Relaxed structures: La2TaN3O

In La2TaN3O, every La atom was replaced by Al, Sc, Y or Lu. Each began in the structure of La2TaN3O, and the atoms and the lattice relaxed within its symmetry.

La2TaN3O (Immm), relaxed in PBEsol (our DFT code):
{"group": "Immm", "cell": {"a": 3.963, "b": 4.042, "c": 12.741}, "sites": [["La", "4i", 0, 0, 0.3514], ["N", "2d", 0, 0.5, 0], ["N", "4i", 0, 0, 0.1656], ["O", "2b", 0, 0.5, 0.5], ["Ta", "2a", 0, 0, 0]]}

La2TaN3O (Immm), relaxed in LDA (VASP):
{"group": "Immm", "cell": {"a": 3.944, "b": 4.021, "c": 12.661}, "sites": [["La", "4i", 0, 0, 0.3518], ["N", "2d", 0, 0.5, 0], ["N", "4i", 0, 0, 0.1659], ["O", "2b", 0, 0.5, 0.5], ["Ta", "2a", 0, 0, 0]]}

La2TaN3O (Immm), relaxed in BEEF-vdW (VASP):
{"group": "Immm", "cell": {"a": 4.017, "b": 4.085, "c": 12.897}, "sites": [["La", "4i", 0, 0, 0.3504], ["N", "2d", 0, 0.5, 0], ["N", "4i", 0, 0, 0.1656], ["O", "2b", 0, 0.5, 0.5], ["Ta", "2a", 0, 0, 0]]}

La2TaN3O (Immm), relaxed in HISS (our DFT code):
{"group": "Immm", "cell": {"a": 3.966, "b": 4.038, "c": 12.79}, "sites": [["La", "4i", 0, 0, 0.3508], ["N", "2d", 0, 0.5, 0], ["N", "4i", 0, 0, 0.1642], ["O", "2b", 0, 0.5, 0.5], ["Ta", "2a", 0, 0, 0]]}

Al2TaN3O (Immm), unstable to distortion according to a learned potential, relaxed in PBEsol (our DFT code):
{"group": "Immm", "cell": {"a": 3.831, "b": 4.141, "c": 10.561}, "sites": [["Al", "4i", 0, 0, 0.355], ["N", "2d", 0, 0.5, 0], ["N", "4i", 0, 0, 0.1877], ["O", "2b", 0, 0.5, 0.5], ["Ta", "2a", 0, 0, 0]]}

Al2TaN3O (Immm), unstable to distortion according to a learned potential, relaxed in BEEF-vdW (VASP):
{"group": "Immm", "cell": {"a": 3.885, "b": 4.217, "c": 10.56}, "sites": [["Al", "4i", 0, 0, 0.3559], ["N", "2d", 0, 0.5, 0], ["N", "4i", 0, 0, 0.1886], ["O", "2b", 0, 0.5, 0.5], ["Ta", "2a", 0, 0, 0]]}

Al2TaN3O (Immm), unstable to distortion according to a learned potential, relaxed in HSE06 (our DFT code):
{"group": "Immm", "cell": {"a": 3.79, "b": 4.162, "c": 10.582}, "sites": [["Al", "4i", 0, 0, 0.3516], ["N", "2d", 0, 0.5, 0], ["N", "4i", 0, 0, 0.1864], ["O", "2b", 0, 0.5, 0.5], ["Ta", "2a", 0, 0, 0]]}

Al2TaN3O (Immm), unstable to distortion according to a learned potential, relaxed in HISS (our DFT code):
{"group": "Immm", "cell": {"a": 3.772, "b": 4.147, "c": 10.534}, "sites": [["Al", "4i", 0, 0, 0.3507], ["N", "2d", 0, 0.5, 0], ["N", "4i", 0, 0, 0.1862], ["O", "2b", 0, 0.5, 0.5], ["Ta", "2a", 0, 0, 0]]}

Sc2TaN3O (Immm), unstable to distortion according to a learned potential, relaxed in PBEsol (our DFT code):
{"group": "Immm", "cell": {"a": 3.841, "b": 3.969, "c": 11.45}, "sites": [["N", "2d", 0, 0.5, 0], ["N", "4i", 0, 0, 0.1795], ["O", "2b", 0, 0.5, 0.5], ["Sc", "4i", 0, 0, 0.3488], ["Ta", "2a", 0, 0, 0]]}

Sc2TaN3O (Immm), unstable to distortion according to a learned potential, relaxed in BEEF-vdW (VASP):
{"group": "Immm", "cell": {"a": 3.895, "b": 4.012, "c": 11.599}, "sites": [["N", "2d", 0, 0.5, 0], ["N", "4i", 0, 0, 0.1792], ["O", "2b", 0, 0.5, 0.5], ["Sc", "4i", 0, 0, 0.347], ["Ta", "2a", 0, 0, 0]]}

Sc2TaN3O (Immm), unstable to distortion according to a learned potential, relaxed in HSE06 (our DFT code):
{"group": "Immm", "cell": {"a": 3.839, "b": 3.968, "c": 11.524}, "sites": [["N", "2d", 0, 0.5, 0], ["N", "4i", 0, 0, 0.1787], ["O", "2b", 0, 0.5, 0.5], ["Sc", "4i", 0, 0, 0.3465], ["Ta", "2a", 0, 0, 0]]}

Sc2TaN3O (Immm), unstable to distortion according to a learned potential, relaxed in HISS (our DFT code):
{"group": "Immm", "cell": {"a": 3.825, "b": 3.951, "c": 11.503}, "sites": [["N", "2d", 0, 0.5, 0], ["N", "4i", 0, 0, 0.1783], ["O", "2b", 0, 0.5, 0.5], ["Sc", "4i", 0, 0, 0.3461], ["Ta", "2a", 0, 0, 0]]}

Y2TaN3O (Immm), unstable to distortion according to a learned potential, relaxed in PBEsol (our DFT code):
{"group": "Immm", "cell": {"a": 3.87, "b": 3.973, "c": 12.185}, "sites": [["N", "2d", 0, 0.5, 0], ["N", "4i", 0, 0, 0.1712], ["O", "2b", 0, 0.5, 0.5], ["Ta", "2a", 0, 0, 0], ["Y", "4i", 0, 0, 0.3498]]}

Y2TaN3O (Immm), unstable to distortion according to a learned potential, relaxed in BEEF-vdW (VASP):
{"group": "Immm", "cell": {"a": 3.919, "b": 4.012, "c": 12.312}, "sites": [["N", "2d", 0, 0.5, 0], ["N", "4i", 0, 0, 0.1712], ["O", "2b", 0, 0.5, 0.5], ["Ta", "2a", 0, 0, 0], ["Y", "4i", 0, 0, 0.3489]]}

Y2TaN3O (Immm), unstable to distortion according to a learned potential, relaxed in HISS (our DFT code):
{"group": "Immm", "cell": {"a": 3.863, "b": 3.961, "c": 12.216}, "sites": [["N", "2d", 0, 0.5, 0], ["N", "4i", 0, 0, 0.1701], ["O", "2b", 0, 0.5, 0.5], ["Ta", "2a", 0, 0, 0], ["Y", "4i", 0, 0, 0.3488]]}

Lu2TaN3O (Immm), unstable to distortion according to a learned potential, relaxed in PBEsol (our DFT code):
{"group": "Immm", "cell": {"a": 3.844, "b": 3.958, "c": 11.991}, "sites": [["Lu", "4i", 0, 0, 0.3496], ["N", "2d", 0, 0.5, 0], ["N", "4i", 0, 0, 0.1731], ["O", "2b", 0, 0.5, 0.5], ["Ta", "2a", 0, 0, 0]]}

Lu2TaN3O (Immm), unstable to distortion according to a learned potential, relaxed in LDA (VASP):
{"group": "Immm", "cell": {"a": 3.826, "b": 3.937, "c": 11.898}, "sites": [["Lu", "4i", 0, 0, 0.3505], ["N", "2d", 0, 0.5, 0], ["N", "4i", 0, 0, 0.1736], ["O", "2b", 0, 0.5, 0.5], ["Ta", "2a", 0, 0, 0]]}

Lu2TaN3O (Immm), unstable to distortion according to a learned potential, relaxed in BEEF-vdW (VASP):
{"group": "Immm", "cell": {"a": 3.896, "b": 4.001, "c": 12.18}, "sites": [["Lu", "4i", 0, 0, 0.3485], ["N", "2d", 0, 0.5, 0], ["N", "4i", 0, 0, 0.1724], ["O", "2b", 0, 0.5, 0.5], ["Ta", "2a", 0, 0, 0]]}

Lu2TaN3O (Immm), unstable to distortion according to a learned potential, relaxed in HSE06 (our DFT code):
{"group": "Immm", "cell": {"a": 3.85, "b": 3.963, "c": 12.089}, "sites": [["Lu", "4i", 0, 0, 0.3484], ["N", "2d", 0, 0.5, 0], ["N", "4i", 0, 0, 0.172], ["O", "2b", 0, 0.5, 0.5], ["Ta", "2a", 0, 0, 0]]}

Lu2TaN3O (Immm), unstable to distortion according to a learned potential, relaxed in HISS (our DFT code):
{"group": "Immm", "cell": {"a": 3.838, "b": 3.947, "c": 12.054}, "sites": [["Lu", "4i", 0, 0, 0.3484], ["N", "2d", 0, 0.5, 0], ["N", "4i", 0, 0, 0.1717], ["O", "2b", 0, 0.5, 0.5], ["Ta", "2a", 0, 0, 0]]}

Y2TaN3O (Immm), held on the lattice of La2TaN3O, relaxed in r2SCAN (our DFT code):
{"group": "Immm", "cell": {"a": 3.986, "b": 4.062, "c": 12.844}, "sites": [["N", "2d", 0, 0.5, 0], ["N", "4i", 0, 0, 0.1688], ["O", "2b", 0, 0.5, 0.5], ["Ta", "2a", 0, 0, 0], ["Y", "4i", 0, 0, 0.3455]]}

Y2TaN3O (Immm), held on the lattice of La2TaN3O, relaxed in PBEsol (our DFT code):
{"group": "Immm", "cell": {"a": 3.963, "b": 4.042, "c": 12.74}, "sites": [["N", "2d", 0, 0.5, 0], ["N", "4i", 0, 0, 0.1693], ["O", "2b", 0, 0.5, 0.5], ["Ta", "2a", 0, 0, 0], ["Y", "4i", 0, 0, 0.3461]]}

Y2TaN3O (Immm), held on the lattice of La2TaN3O, relaxed in BEEF-vdW (VASP):
{"group": "Immm", "cell": {"a": 4.017, "b": 4.085, "c": 12.897}, "sites": [["N", "2d", 0, 0.5, 0], ["N", "4i", 0, 0, 0.1695], ["O", "2b", 0, 0.5, 0.5], ["Ta", "2a", 0, 0, 0], ["Y", "4i", 0, 0, 0.3449]]}

Y2TaN3O (Immm), held on the lattice of La2TaN3O, relaxed in HSE06 (our DFT code):
{"group": "Immm", "cell": {"a": 3.974, "b": 4.051, "c": 12.803}, "sites": [["N", "2d", 0, 0.5, 0], ["N", "4i", 0, 0, 0.1687], ["O", "2b", 0, 0.5, 0.5], ["Ta", "2a", 0, 0, 0], ["Y", "4i", 0, 0, 0.3452]]}

Y2TaN3O (Immm), held on the lattice of La2TaN3O, relaxed in HISS (our DFT code):
{"group": "Immm", "cell": {"a": 3.966, "b": 4.039, "c": 12.79}, "sites": [["N", "2d", 0, 0.5, 0], ["N", "4i", 0, 0, 0.1682], ["O", "2b", 0, 0.5, 0.5], ["Ta", "2a", 0, 0, 0], ["Y", "4i", 0, 0, 0.3454]]}
